Crystal record: Ti2VC3 (P-3m1)

Ti2VC3 was derived from Ta2VC3 (P-3m1; itself made from TaC by substitution) by replacing Ta by Ti.

How was it computed?
r2SCAN: meta-GGA DFT (our DFT code), gave the structure
HSE06: hybrid DFT (our DFT code), relaxed for itself

Computing times, on virtual CPUs of a shared AMD EPYC server
Method | k-points | One run
r2SCAN (our DFT code) | 13×13×5 | 17 s on 1 CPU
mBEEF (VASP) | 13×13×5 | not given
revTPSS (VASP) | 13×13×5 | not given
HSE06 (our DFT code) | 11×11×4 | 35 s on 2 CPUs
RPA@r2SCAN (VASP) | n/a | not given
PBEsol+DMFT (w2dynamics) | 20×20×8 | not given
One run is the wall time to compute the 6-atom cell from scratch, at fixed geometry with those k-points, plus any analysis of its bands, orbitals and charges, which differs between methods. The RPA's time for a cell covers about twenty starts of its program, on the primitive cell and several k-meshes, which count as one run. DMFT's k-points and times are for primitive cells, which can have fewer atoms, and one run covers its bands and all the iterations of its loop.

The formation energy's elemental references include diamond-cubic C. The plasma energy is the unscreened one, from the bands' slopes on the Fermi surface, which was sampled on a fine grid of its own, and not on the k-mesh. It is not the plasmon's energy, which is shifted by transitions between bands. Among metals that have been measured, Drude fits to optical data mostly come within 10% of such values for simple and noble metals. They are up to about 40% lower for transition metals and their compounds, and lower still for strongly correlated ones. The mean over directions is a root mean square. The resistivity is only the part that phonons cause in a perfect, ordered crystal, by the Boltzmann equation with harmonic phonons and no thermal expansion. In tests, half of 74 compounds measured 1.1 to 2 times r2SCAN's value, or 1.2 to 2.1 times PBEsol's, in part from their defects. A quarter measured more, carbides often several times as much, and a few about a third less than was computed. The mean over directions is the inverse of the mean conductivity, and is near a polycrystal's value. HSE06 tends to make a metal's bands too wide and its moments too large, so a GGA is often nearer to measurement.

Where are the atoms?
The crystal is trigonal (P-3m1). Its primitive cell in POSCAR format:
Ti2VC3
1.0
3.0124 0 0
-1.5062 2.6088 0
0 0 7.3922
C V Ti
3 1 2
Direct
0.6667 0.3333 0.6588
0.3333 0.6667 0.3412
0 0 0
0 0 0.5
0.3333 0.6667 0.8298
0.6667 0.3333 0.1702

What does the calculation predict?
Method | Formation energy (eV/atom) | Volume per atom (Å³) | Resistivity from phonons at 300 K (mean over directions), in μΩ cm | Drude plasma energy (mean over directions), in eV
r2SCAN | −0.903 | 9.68 | 33.9 | 4.19
HSE06 | −0.888 | 9.49 | n/a | n/a

It has no band gap in r2SCAN, and the states at the Fermi level are mainly V d and Ti d. It has none in HSE06 either. Dynamical mean-field theory (PBEsol+DMFT in w2dynamics; U = 3.7 eV and J = 0.57 eV on Ti d; U = 4.9 eV and J = 0.64 eV on V d) describes the paramagnet at 600 K. Such results depend on U and J. The paramagnet is a Fermi liquid. It has a mass enhancement of 1.1 and no large unscreened d moment.

What is known of its stability?
At 0 K, r2SCAN finds no imaginary vibration in a supercell of 300 atoms. The RPA's numerical error is about 5 meV per atom in a crystal with a clear gap and 15 in one without, or at times three times that, so it doesn't resolve smaller differences. In RPA@r2SCAN (VASP), at the r2SCAN geometry, this crystal's formation energy from the elements is −0.783 eV/atom.